Relaxed structures: Sr2TiZrO6

In Sr2TiZrO6, every Sr atom was replaced by Mg, Ca or Pb. Each began in the structure of Sr2TiZrO6, and the atoms and the lattice relaxed within its symmetry.

Mg2TiZrO6 (P4/mcc), unstable to distortion according to a learned potential, relaxed in PBEsol:
{"group": "P4/mcc", "cell": {"a": 5.395, "c": 7.793}, "sites": [["Mg", "4f", 0, 0.5, 0.25], ["O", "2a", 0, 0, 0.25], ["O", "2c", 0.5, 0.5, 0.25], ["O", "8m", 0.1542, 0.3281, 0], ["Ti", "2b", 0, 0, 0], ["Zr", "2d", 0.5, 0.5, 0]]}

Ca2TiZrO6 (P4/mcc), held on the lattice of Sr2TiZrO6, relaxed in PBEsol:
{"group": "P4/mcc", "cell": {"a": 5.597, "c": 8.136}, "sites": [["Ca", "4f", 0, 0.5, 0.25], ["O", "2a", 0, 0, 0.25], ["O", "2c", 0.5, 0.5, 0.25], ["O", "8m", 0.1765, 0.3068, 0], ["Ti", "2b", 0, 0, 0], ["Zr", "2d", 0.5, 0.5, 0]]}
